Mn3Ag2 (I4/mmm)

This crystal was derived from Ti3Ag2 (I4/mmm) by replacing Ti by Mn.

How was it computed?
The geometry is from r2SCAN (our DFT code, 500 eV cutoff) under symmetry constraints. Single-point runs followed with PBEsol+SOC (VASP). Values from the hybrid HSE06 (our DFT code) follow a separate relaxation.

Computing times, on virtual CPUs of a shared AMD EPYC server
Method | k-points | One run
r2SCAN (our DFT code) | 11×11×11 | 1.8 min on 1 CPU
PBEsol+SOC (VASP) | 11×11×11 | not given
r2SCAN (our DFT code, second run) | 11×11×11 | 58 s on 1 CPU
HSE06 (our DFT code) | 9×9×9 | 70 s on 16 CPUs
HISS (our DFT code) | 9×9×9 | 40 s on 16 CPUs
One run is the wall time to compute the 5-atom cell from scratch, at fixed geometry with those k-points, plus any analysis of its bands, orbitals and charges, which differs between methods.

The cell's proportions changed by 34% as it relaxed. r2SCAN tends to overstate a metal's moments. The formation energy's elemental references include antiferromagnetic fcc Mn. HSE06 tends to make a metal's bands too wide and its moments too large, so a GGA is often nearer to measurement. Bulk Mn3Ag2 was computed with parallel spins. At its relaxed geometry under PBEsol, the lower of two antiparallel starts ends within 15 meV per magnetic atom, so the true order is left open. That test may not hold for r2SCAN, which finds much larger moments.

What does the calculation predict?
Method | Formation energy (eV/atom) | Spin moment per atom (μB) | Volume per atom (Å³) | Bulk modulus (GPa)
r2SCAN | 0.121 | 2.35 | 16.26 | 83
HSE06 | 0.125 | 2.64 | 17.86 | n/a
PBEsol+SOC | n/a | 2.16 | n/a | n/a

It has no band gap in r2SCAN, and the states at the Fermi level are mainly Mn d. It has none in HSE06 or HISS either. The machine-learned potential PET-OMat-S disagrees on the volume per atom, giving 14.79 Å³. BEEF-vdW in the program VASP has no result, as it relaxes the parent to another structure.

What is known of its stability?
At 0 K, PBEsol in our DFT code finds no imaginary vibration at the zone centre. In r2SCAN it is unstable against its elements.

Where are the atoms?
The crystal is tetragonal (I4/mmm). Its primitive cell in POSCAR format:
Mn3Ag2
1.0
0 -2.8186 0
-2.8186 0 0
1.4093 -1.4093 -10.2312
Mn Ag
3 2
Direct
0 0 0
0.4036 0.5964 0.1927
0.5964 0.4036 0.8073
0.1968 0.8032 0.6063
0.8032 0.1968 0.3937